Relaxed structures: IrCo5

In IrCo5, every Ir atom was replaced by Cu or Rh. Each began in the structure of IrCo5, and the atoms and the lattice relaxed within its symmetry.

IrCo5 (C2/m), spin-polarized, relaxed in LDA (SIESTA) (doubtful):
{"group": "C2/m", "cell": {"a": 8.159, "b": 2.514, "c": 6.855, "beta": 114.75}, "sites": [["Co", "2b", 0, 0.5, 0], ["Co", "4i", 0.1656, 0, 0.3246], ["Co", "4i", 0.1695, 0, 0.8423], ["Ir", "2d", 0, 0.5, 0.5]]}

CuCo5 (C2/m), spin-polarized, relaxed in LDA (SIESTA):
{"group": "C2/m", "cell": {"a": 8.069, "b": 2.431, "c": 6.864, "beta": 115.24}, "sites": [["Co", "2b", 0, 0.5, 0], ["Co", "4i", 0.1684, 0, 0.3294], ["Co", "4i", 0.1691, 0, 0.8392], ["Cu", "2d", 0, 0.5, 0.5]]}

RhCo5 (C2/m), spin-polarized, relaxed in LDA (SIESTA):
{"group": "C2/m", "cell": {"a": 8.178, "b": 2.494, "c": 6.896, "beta": 114.77}, "sites": [["Co", "2b", 0, 0.5, 0], ["Co", "4i", 0.1661, 0, 0.3235], ["Co", "4i", 0.1698, 0, 0.8427], ["Rh", "2d", 0, 0.5, 0.5]]}
